Crystal record: Mn3PdAs (P-4m2)

This crystal was modelled from Mn3PtN (Pm-3m) by replacing N by As, then replacing Pt by Pd.

Structure relaxed by PBEsol in a DFT program. Relaxed separately: the hybrid HSE06 and r2SCAN.

Computing times, on virtual CPUs of a shared AMD EPYC server
Method | k-points | One run
PBEsol | 8×8×3 | 78 s on 1 CPU
r2SCAN | 8×8×3 | 82 s on 1 CPU
HSE06 | 8×8×3 | 76 s on 16 CPUs
PBEsol+DMFT (w2dynamics) | 12×12×8 | not given
One run is the wall time to compute the 10-atom cell from scratch, at fixed geometry with those k-points, plus any analysis of its bands, orbitals and charges, which differs between methods. DMFT's k-points and times are for primitive cells, which can have fewer atoms, and one run covers its bands and all the iterations of its loop.

A machine-learned potential finds that this structure, once disturbed, distorts and gains at least 323 meV per atom. The formation energy's elemental references include antiferromagnetic fcc Mn. HSE06 tends to make a metal's bands too wide and its moments too large, so a GGA is often nearer to measurement. The density of states is a broadened average over interpolated bands, and can be 20% or more from the value at the Fermi level itself. Bulk Mn3PdAs was computed with one antiparallel order, which can lower its symmetry. At its relaxed geometry under PBEsol, the parallel order ends about 295 meV per magnetic atom higher, and no other order was tried.

The crystal is tetragonal, P-4m2 (No. 115), with a = 3.994 Å, c = 5.562 Å. Its sites are As 1c (1/2, 1/2, 1/2); Mn 2g (0, 1/2, 0.276), 1b (1/2, 1/2, 0); Pd 1a (0, 0, 0).

At 0 K, PBEsol finds it unstable, with imaginary vibration at the zone centre (down to 37i cm⁻¹). In PBEsol it is unstable against its elements.

Property | Method and value
Formation energy (eV/atom) | PBEsol gives 0.418, HSE06 gives −0.111, r2SCAN gives −0.031
Volume per atom (Å³) | PBEsol gives 17.74, HSE06 gives 21.37, r2SCAN gives 19.90
Density of states within 0.4 eV of E_F (states/eV per atom) | PBEsol gives 0.71, HSE06 gives 0.24, r2SCAN gives 0.37

It has no band gap in PBEsol, and the states at the Fermi level are mainly Mn d. It has none in HSE06 either. The machine-learned potential MACE-MPA-0 has no result, as it relaxes the parent to another structure. Dynamical mean-field theory (PBEsol+DMFT in w2dynamics; U = 6 eV and J = 0.76 eV on Mn d; U = 5.1 eV and J = 0.7 eV on Pd d; a static U of 2 eV on As p) describes the paramagnet at 600 K. Such results depend on U and J, and some true Mott insulators stay metals. The paramagnet is a bad metal, in which d electrons of Mn scatter too strongly to form quasiparticles, so it has no mass enhancement. It has unscreened d moments of up to 3.6 μB.